Relaxed structures: Pd12CuSb3

One point defect at a time was put into Pd12CuSb3: Pd vacancy (site 5 of 5); Cu-on-Sb antisite (site 1 of 2). The perfect cell has 32 atoms. Its lattice was held, and the atoms relaxed.

Pd12CuSb3 (P4/mmm), relaxed in r2SCAN:
{"group": "P4/mmm", "cell": {"a": 3.993, "c": 15.794}, "sites": [["Cu", "1c", 0.5, 0.5, 0], ["Pd", "1a", 0, 0, 0], ["Pd", "1b", 0, 0, 0.5], ["Pd", "2g", 0, 0, 0.2496], ["Pd", "4i", 0, 0.5, 0.1176], ["Pd", "4i", 0, 0.5, 0.3738], ["Sb", "1d", 0.5, 0.5, 0.5], ["Sb", "2h", 0.5, 0.5, 0.234]]}

Pd12CuSb3 (P4/mmm), relaxed in PBEsol:
{"group": "P4/mmm", "cell": {"a": 3.963, "c": 15.664}, "sites": [["Cu", "1c", 0.5, 0.5, 0], ["Pd", "1a", 0, 0, 0], ["Pd", "1b", 0, 0, 0.5], ["Pd", "2g", 0, 0, 0.2493], ["Pd", "4i", 0, 0.5, 0.1175], ["Pd", "4i", 0, 0.5, 0.3735], ["Sb", "1d", 0.5, 0.5, 0.5], ["Sb", "2h", 0.5, 0.5, 0.2349]]}

A neutral Pd vacancy (site 5 of 5) in Pd12CuSb3 (P4/mmm), 32-atom cell, relaxed in r2SCAN:
31
Lattice="-3.9933 3.9933 0 -3.9933 -3.9933 0 3.9933 0 15.7941" pbc="T T T"
Pd -3.993 0.064 0.023
Cu -5.962 1.997 0.02
Cu -2.024 1.997 0.02
Pd -3.993 3.93 0.023
Pd -3.993 -1.997 1.81
Pd -5.99 0 1.898
Pd -1.997 0 1.898
Pd -3.993 1.997 1.968
Sb -2.003 -1.997 3.746
Sb -1.99 1.997 3.746
Pd -3.993 -0.127 3.987
Pd 0 0.127 3.987
Pd -5.99 0 5.897
Pd -1.997 0 5.897
Pd -3.993 1.997 5.903
Sb -1.958 -1.997 7.829
Pd -3.993 -0.23 7.848
Pd 0 0.23 7.848
Sb -2.036 1.997 7.829
Pd 0 -1.997 9.669
Pd -1.997 0 9.842
Pd 1.997 0 9.842
Pd 0 1.997 10.087
Pd 0 -0.174 11.834
Pd -3.993 0.174 11.834
Sb -2.017 -1.997 12.084
Sb -1.976 1.997 12.084
Pd -1.997 0 13.93
Pd 1.997 0 13.93
Pd 0 1.997 13.868
Pd 0 -1.997 14.034

A neutral Pd vacancy (site 5 of 5) in Pd12CuSb3 (P4/mmm), 32-atom cell, relaxed in PBEsol:
31
Lattice="-3.9629 3.9629 0 -3.9629 -3.9629 0 3.9629 0 15.6636" pbc="T T T"
Pd -3.963 0.044 0.021
Cu -5.924 1.981 0.019
Cu -2.002 1.981 0.019
Pd -3.963 3.919 0.021
Pd -3.963 -1.981 1.815
Pd -5.944 0 1.879
Pd -1.981 0 1.879
Pd -3.963 1.981 1.931
Sb -1.988 -1.981 3.732
Sb -1.975 1.981 3.732
Pd -3.963 -0.098 3.945
Pd 0 0.098 3.945
Pd -5.944 0 5.843
Pd -1.981 0 5.843
Pd -3.963 1.981 5.85
Sb -1.966 -1.981 7.775
Pd -3.963 -0.153 7.786
Pd 0 0.153 7.786
Sb -1.997 1.981 7.775
Pd 0 -1.981 9.653
Pd -1.981 0 9.774
Pd 1.981 0 9.774
Pd 0 1.981 9.923
Pd 0 -0.108 11.741
Pd -3.963 0.108 11.741
Sb -1.992 -1.981 11.969
Sb -1.971 1.981 11.969
Pd -1.981 0 13.821
Pd 1.981 0 13.821
Pd 0 1.981 13.772
Pd 0 -1.981 13.886

A neutral Cu-on-Sb antisite (site 1 of 2) in Pd12CuSb3 (P4/mmm), 32-atom cell, relaxed in r2SCAN:
{"group": "I4/mmm", "cell": {"a": 5.647, "c": 31.588}, "sites": [["Cu", "2b", 0, 0, 0.5], ["Cu", "4e", 0, 0, 0.2501], ["Pd", "4c", 0, 0.5, 0], ["Pd", "4d", 0, 0.5, 0.25], ["Pd", "8g", 0, 0.5, 0.1254], ["Pd", "16m", 0.2471, 0.2471, 0.4378], ["Pd", "16m", 0.2493, 0.2493, 0.1905], ["Sb", "2a", 0, 0, 0], ["Sb", "4e", 0, 0, 0.1281], ["Sb", "4e", 0, 0, 0.3701]]}

A neutral Cu-on-Sb antisite (site 1 of 2) in Pd12CuSb3 (P4/mmm), 32-atom cell, relaxed in PBEsol:
{"group": "I4/mmm", "cell": {"a": 5.604, "c": 31.327}, "sites": [["Cu", "2b", 0, 0, 0.5], ["Cu", "4e", 0, 0, 0.2502], ["Pd", "4c", 0, 0.5, 0], ["Pd", "4d", 0, 0.5, 0.25], ["Pd", "8g", 0, 0.5, 0.1255], ["Pd", "16m", 0.2468, 0.2468, 0.4378], ["Pd", "16m", 0.2492, 0.2492, 0.1906], ["Sb", "2a", 0, 0, 0], ["Sb", "4e", 0, 0, 0.1274], ["Sb", "4e", 0, 0, 0.3701]]}
